Relaxed structures: Sn4S5Te2Se

In a sheet of Sn4S5Te2Se, every Sn atom was replaced by Ge, Zr, Hf or Pt. Each began in the structure of Sn4S5Te2Se, and the atoms and the in-plane lattice relaxed within its symmetry.

A sheet of Ge4S5Te2Se, relaxed in PBE (VASP):
12
Lattice="3.4917 0 0 0 12.5651 0 0 0 16.3638" pbc="T T F"
Se 1.746 10.551 6.503
S 1.746 4.193 6.621
S 0 7.237 6.68
S 0 1.087 6.784
Ge 0 3.241 7.962
Ge 1.746 6.248 8.038
Ge 0 9.491 7.998
Ge 1.746 0.008 8.173
S 0 5.167 9.393
S 0 11.472 9.457
Te 1.746 8.325 9.885
Te 1.746 2.089 9.966

A sheet of Zr4S5Te2Se, relaxed in PBE (VASP):
12
Lattice="3.7471 0 0 0 13.0355 0 0 0 16.6143" pbc="T T F"
Se 1.874 10.851 6.53
S 0 1.142 6.8
S 1.874 4.319 6.774
S 0 7.597 6.804
Zr 0 9.797 8.121
Zr 0 3.307 8.164
Zr 1.874 6.467 8.18
Zr 1.874 13.017 8.154
S 0 11.947 9.548
S 0 5.443 9.613
Te 1.874 2.152 10.125
Te 1.874 8.693 10.097

A sheet of Hf4S5Te2Se, relaxed in PBE (VASP):
12
Lattice="3.7231 0 0 0 12.9094 0 0 0 16.6011" pbc="T T F"
Se 1.862 10.742 6.535
S 0 1.133 6.799
S 1.862 4.275 6.783
S 0 7.517 6.806
Hf 0 9.701 8.119
Hf 1.862 12.897 8.146
Hf 0 3.275 8.17
Hf 1.862 6.406 8.18
S 0 11.831 9.524
S 0 5.389 9.598
Te 1.862 2.131 10.103
Te 1.862 8.614 10.071

A sheet of Pt4S5Te2Se, relaxed in PBE (VASP):
12
Lattice="3.6877 0 0 0 12.7809 0 0 0 16.4891" pbc="T T F"
Se 1.844 10.628 6.671
S 1.844 4.259 6.907
S 0 1.13 7.01
S 0 7.424 7.05
Pt 0 9.599 8.111
Pt 1.844 12.771 8.105
Pt 0 3.25 8.179
Pt 1.844 6.34 8.201
S 0 11.697 9.212
S 0 5.311 9.354
Te 1.844 2.123 9.697
Te 1.844 8.542 9.69

A sheet of Pt4S5Te2Se, held on the lattice of Sn4S5Te2Se, relaxed in PBE (VASP):
12
Lattice="3.8149 0 0 0 13.2499 0 0 0 16.3873" pbc="T T F"
Se 1.907 11.016 6.782
S 1.907 4.413 6.995
S 0 1.164 7.121
S 0 7.706 7.149
Pt 0 3.373 8.21
Pt 1.907 6.572 8.229
Pt 0 9.955 8.154
Pt 1.907 13.238 8.154
S 0 12.12 9.191
S 0 5.501 9.309
Te 1.907 2.218 9.648
Te 1.907 8.848 9.643
